Relaxed structures: MoTe2F

Superlattices of MoTe2F and MoSe2F were built with (10-10) interfaces. Each has n planes of Te and then n of Se, and n was varied. Indices refer to the conventional cell of the ordered crystal (R-3m). Each stands free: its atoms and lattice relaxed, so the two kinds of layer share one in-plane lattice. The two pure crystals are given unstrained, in the same structure.

MoTe2F (R-3m), relaxed in r2SCAN (VASP):
{"group": "R-3m", "cell": {"a": 3.583, "c": 25.032}, "sites": [["F", "3b", 0, 0, 0.5], ["Mo", "3a", 0, 0, 0], ["Te", "6c", 0, 0, 0.4052]]}

MoTeSeF (P2/m), 1 + 1 superlattice, unstable to distortion according to a learned potential, relaxed in PBEsol (GPAW) (doubtful: the cells may differ in a second way, such as a distortion that only some of them made, so their differences needn't come from the stated change):
{"group": "P2/m", "cell": {"a": 5.749, "b": 3.331, "c": 7.547, "beta": 102.23}, "sites": [["F", "1f", 0, 0.5, 0.5], ["F", "1g", 0.5, 0, 0.5], ["Mo", "1a", 0, 0, 0], ["Mo", "1e", 0.5, 0.5, 0], ["Se", "2m", 0.2731, 0, 0.7784], ["Te", "2n", 0.2367, 0.5, 0.2653]]}

MoSe2F (R-3m), relaxed in PBEsol (GPAW):
{"group": "R-3m", "cell": {"a": 3.29, "c": 23.349}, "sites": [["F", "3b", 0, 0, 0.5], ["Mo", "3a", 0, 0, 0], ["Se", "6c", 0, 0, 0.4052]]}
